Monoclinic Mg2ZrSO3 from first principles

Mg2ZrSO3 was modelled from Mg2ZrO4 (C2/m) by replacing 25% of the O by S in an ordered pattern.

The geometry is from r2SCAN (our DFT code, 500 eV cutoff) under symmetry constraints. Single-point runs followed with the hybrid HSE06 (VASP). Values from PBEsol (our DFT code) follow a separate relaxation.

Computing times, on virtual CPUs of a shared AMD EPYC server
Method | k-points | One run
r2SCAN (our DFT code) | 9×9×6 | 88 s on 1 CPU
PBEsol (our DFT code) | 9×9×6 | 53 s on 1 CPU
M05 (VASP) | 5×5×3 | not given
HSE06 (VASP) | 5×5×3 | not given
One run is the wall time to compute the 7-atom cell from scratch, at fixed geometry with those k-points, plus any analysis of its bands, orbitals and charges, which differs between methods.

The formation energy's elemental references include the S8 molecule.

The crystal is monoclinic (Cm). Its primitive cell in extended XYZ format, in Å:
7
Lattice="5.9688 -1.6937 0.4327 5.9688 1.6937 0.4327 -1.1792 0 5.0823" pbc="T T T"
S 1.756 0 1.532
O 9.207 0 4.262
O 4.961 0 1.288
O 5.44 0 4.32
Mg 3.882 0 2.908
Mg 7.272 0 3.609
Zr 10.514 0 5.873

Zr has 5 O at 2.07 to 2.22 and 1 S at 2.57 Å.

Property | Method and value
Band gap (eV) | r2SCAN gives 2.26, HSE06 gives 2.94, PBEsol gives 1.73
Formation energy (eV/atom) | r2SCAN gives −2.759, PBEsol gives −2.545
Volume per atom (Å³) | r2SCAN gives 14.93, PBEsol gives 14.80
Mean static permittivity | r2SCAN gives 17.8, PBEsol gives 17.7
Bulk modulus (GPa) | PBEsol gives 97
Harmonic-mean electron mass (m_e) | r2SCAN gives 0.649, PBEsol gives 0.565

In r2SCAN the gap is direct; the valence edge is mainly S p. M05 typically makes a semiconductor's gap 0.8 eV too wide. The hybrid M05 in the program VASP disagrees on the band gap, giving 4.13 eV.

At 0 K, r2SCAN finds no imaginary vibration at the zone centre. Its r2SCAN energy of mixing from Mg2ZrO4 and Mg2ZrS4 in the C2/m structure is +62 meV/atom.